Relaxed structures: LaPt4CuGa2

Films of LaPt4CuGa2 with (11-20) faces were cut to different thicknesses. Each has the bulk's composition, and bare surfaces. Indices refer to the conventional cell of the ordered crystal (R-3m). The in-plane lattice was held at the bulk's, and all atoms relaxed.

The (11-20) surface of LaPt4CuGa2 (R-3m), 4.2 Å film, relaxed in r2SCAN:
16
Lattice="9.239 0.0282 0 -1.9798 7.096 0 0 0 15.1194" pbc="T T F"
Cu 4.619 0.014 6.399
Ga 2.476 1.761 6.449
Ga 4.784 5.363 6.449
Pt 4.832 2.727 6.482
Pt 2.427 4.397 6.482
Pt 6.993 0.887 6.629
Pt 0.266 6.238 6.629
La -0.99 3.548 6.752
La 0 0 8.367
Pt 1.256 2.69 8.49
Pt 6.003 4.435 8.49
Pt 3.417 0.849 8.637
Pt 3.842 6.275 8.637
Ga 5.774 1.815 8.67
Cu 3.63 3.562 8.721
Ga 1.486 5.309 8.67

The (11-20) surface of LaPt4CuGa2 (R-3m), 4.2 Å film, relaxed in PBEsol:
16
Lattice="9.1068 0 0 -1.973 7.0717 0 0 0 15.1194" pbc="T T F"
Cu 4.553 0 6.386
Ga 2.407 1.744 6.409
Ga 4.727 5.328 6.409
Pt 4.765 2.703 6.519
Pt 2.369 4.369 6.519
Pt 6.906 0.872 6.634
Pt 0.228 6.2 6.634
La -0.986 3.536 6.747
La 0 0 8.373
Pt 1.215 2.664 8.485
Pt 5.919 4.408 8.485
Pt 3.355 0.833 8.601
Pt 3.779 6.238 8.601
Ga 5.713 1.792 8.71
Cu 3.567 3.536 8.733
Ga 1.421 5.28 8.71

The (11-20) surface of LaPt4CuGa2 (R-3m), 6.4 Å film, relaxed in r2SCAN:
24
Lattice="9.239 0.0282 0 -1.9798 7.096 0 0 0 17.2388" pbc="T T F"
Cu 4.619 0.014 6.338
Ga 2.409 1.849 6.502
Pt 4.859 2.699 6.547
Pt 2.4 4.425 6.547
Ga 4.85 5.275 6.502
Pt 6.991 0.778 6.569
La -0.99 3.548 6.574
Pt 0.268 6.346 6.569
La 0 0 8.619
Pt 3.532 0.94 8.619
Ga 6.046 1.776 8.619
Pt 1.097 2.766 8.619
Cu 3.63 3.562 8.619
Pt 6.162 4.358 8.619
Ga 1.213 5.348 8.619
Pt 3.727 6.185 8.619
Pt 6.991 0.778 10.67
Ga 2.409 1.849 10.737
Pt 4.859 2.699 10.692
La -0.99 3.548 10.665
Pt 2.4 4.425 10.692
Ga 4.85 5.275 10.737
Pt 0.268 6.346 10.67
Cu 4.619 0.014 10.901

The (11-20) surface of LaPt4CuGa2 (R-3m), 6.4 Å film, relaxed in PBEsol:
24
Lattice="9.1068 0 0 -1.973 7.0717 0 0 0 17.2388" pbc="T T F"
Cu 4.553 0 6.352
Ga 2.353 1.824 6.488
Ga 4.781 5.247 6.488
Pt 6.92 0.762 6.564
Pt 4.8 2.673 6.559
La -0.986 3.536 6.578
Pt 2.334 4.398 6.559
Pt 0.214 6.31 6.564
La 0 0 8.619
Pt 3.455 0.914 8.619
Ga 5.977 1.751 8.619
Pt 1.071 2.742 8.619
Cu 3.567 3.536 8.619
Pt 6.063 4.33 8.619
Ga 1.157 5.321 8.619
Pt 3.679 6.158 8.619
Pt 6.92 0.762 10.674
Pt 4.8 2.673 10.68
La -0.986 3.536 10.661
Pt 2.334 4.398 10.68
Pt 0.214 6.31 10.674
Ga 2.353 1.824 10.751
Ga 4.781 5.247 10.751
Cu 4.553 0 10.887

The (11-20) surface of LaPt4CuGa2 (R-3m), 8.5 Å film, relaxed in r2SCAN:
32
Lattice="9.239 0.0282 0 -1.9798 7.096 0 0 0 19.3582" pbc="T T F"
Cu 4.619 0.014 6.393
Ga 2.46 1.871 6.485
Pt 4.926 2.68 6.541
Pt 2.333 4.444 6.541
Ga 4.799 5.254 6.485
Pt 6.988 0.749 6.572
La -0.99 3.548 6.584
Pt 0.271 6.375 6.572
La 0 0 8.546
Pt 1.153 2.8 8.577
Cu 3.63 3.562 8.567
Pt 6.106 4.324 8.577
Pt 3.509 0.948 8.658
Ga 6.088 1.751 8.661
Ga 1.171 5.373 8.661
Pt 3.751 6.176 8.658
Ga 2.161 1.825 10.697
Pt 4.74 2.628 10.7
Pt 2.519 4.496 10.7
Ga 5.098 5.299 10.697
Cu 4.619 0.014 10.791
Pt 7.096 0.776 10.782
La -0.99 3.548 10.813
Pt 0.164 6.348 10.782
La 0 0 12.774
Pt 3.323 0.896 12.817
Pt 1.261 2.827 12.786
Pt 5.998 4.297 12.786
Pt 3.936 6.228 12.817
Ga 5.789 1.706 12.873
Ga 1.47 5.419 12.873
Cu 3.63 3.562 12.966

The (11-20) surface of LaPt4CuGa2 (R-3m), 8.5 Å film, relaxed in PBEsol:
32
Lattice="9.1068 0 0 -1.973 7.0717 0 0 0 19.3582" pbc="T T F"
Cu 4.553 0 6.406
Ga 2.399 1.849 6.472
Ga 4.735 5.223 6.472
Pt 6.917 0.732 6.573
Pt 4.859 2.653 6.559
La -0.986 3.536 6.588
Pt 2.275 4.419 6.559
Pt 0.217 6.34 6.573
La 0 0 8.554
Pt 1.116 2.778 8.577
Cu 3.567 3.536 8.577
Pt 6.018 4.293 8.577
Pt 3.436 0.924 8.658
Ga 6.017 1.728 8.665
Ga 1.117 5.344 8.665
Pt 3.698 6.148 8.658
Ga 2.104 1.808 10.693
Pt 4.684 2.612 10.7
Pt 2.45 4.459 10.7
Ga 5.03 5.264 10.693
Cu 4.553 0 10.781
Pt 7.004 0.758 10.782
La -0.986 3.536 10.804
Pt 0.129 6.314 10.782
La 0 0 12.771
Pt 3.261 0.883 12.799
Pt 1.204 2.804 12.786
Pt 5.93 4.268 12.786
Pt 3.873 6.189 12.799
Ga 5.721 1.687 12.886
Ga 1.413 5.384 12.886
Cu 3.567 3.536 12.952

The (11-20) surface of LaPt4CuGa2 (R-3m), 10.6 Å film, relaxed in r2SCAN:
40
Lattice="9.239 0.0282 0 -1.9798 7.096 0 0 0 21.4776" pbc="T T F"
Cu 4.619 0.014 6.44
Pt 6.996 0.787 6.527
Ga 2.399 1.842 6.481
Ga 4.86 5.283 6.481
Pt 0.263 6.337 6.527
Pt 4.844 2.684 6.569
La -0.99 3.548 6.553
Pt 2.415 4.44 6.569
La 0 0 8.492
Ga 6.069 1.723 8.633
Pt 1.151 2.817 8.564
Cu 3.63 3.562 8.65
Pt 6.108 4.307 8.564
Ga 1.19 5.401 8.633
Pt 3.486 0.963 8.666
Pt 3.773 6.162 8.666
Cu 4.619 0.014 10.739
Pt 7.05 0.699 10.739
Ga 2.125 1.861 10.739
Pt 4.825 2.654 10.739
La -0.99 3.548 10.739
Pt 2.434 4.471 10.739
Ga 5.134 5.263 10.739
Pt 0.209 6.425 10.739
Pt 3.486 0.963 12.811
Ga 6.069 1.723 12.844
Cu 3.63 3.562 12.828
Ga 1.19 5.401 12.844
Pt 3.773 6.162 12.811
Pt 1.151 2.817 12.913
Pt 6.108 4.307 12.913
La 0 0 12.985
Pt 4.844 2.684 14.909
La -0.99 3.548 14.925
Pt 2.415 4.44 14.909
Cu 4.619 0.014 15.037
Pt 6.996 0.787 14.951
Ga 2.399 1.842 14.997
Ga 4.86 5.283 14.997
Pt 0.263 6.337 14.951

The (11-20) surface of LaPt4CuGa2 (R-3m), 10.6 Å film, relaxed in PBEsol:
40
Lattice="9.1068 0 0 -1.973 7.0717 0 0 0 21.4776" pbc="T T F"
Cu 4.553 0 6.447
Pt 6.92 0.768 6.535
Ga 2.346 1.82 6.47
Ga 4.788 5.251 6.47
Pt 0.214 6.304 6.535
Pt 4.786 2.659 6.587
La -0.986 3.536 6.566
Pt 2.348 4.413 6.587
La 0 0 8.5
Ga 5.998 1.703 8.643
Pt 1.115 2.794 8.571
Pt 6.019 4.278 8.571
Ga 1.135 5.368 8.643
Pt 3.414 0.938 8.668
Cu 3.567 3.536 8.654
Pt 3.72 6.134 8.668
Cu 4.553 0 10.739
Pt 6.971 0.681 10.739
Ga 2.07 1.844 10.739
Pt 4.75 2.626 10.739
La -0.986 3.536 10.739
Pt 2.383 4.446 10.739
Ga 5.064 5.228 10.739
Pt 0.162 6.391 10.739
Pt 3.414 0.938 12.809
Ga 5.998 1.703 12.834
Cu 3.567 3.536 12.823
Ga 1.135 5.368 12.834
Pt 3.72 6.134 12.809
Pt 1.115 2.794 12.907
Pt 6.019 4.278 12.907
La 0 0 12.978
Pt 6.92 0.768 14.943
Pt 4.786 2.659 14.89
La -0.986 3.536 14.912
Pt 2.348 4.413 14.89
Pt 0.214 6.304 14.943
Cu 4.553 0 15.031
Ga 2.346 1.82 15.008
Ga 4.788 5.251 15.008
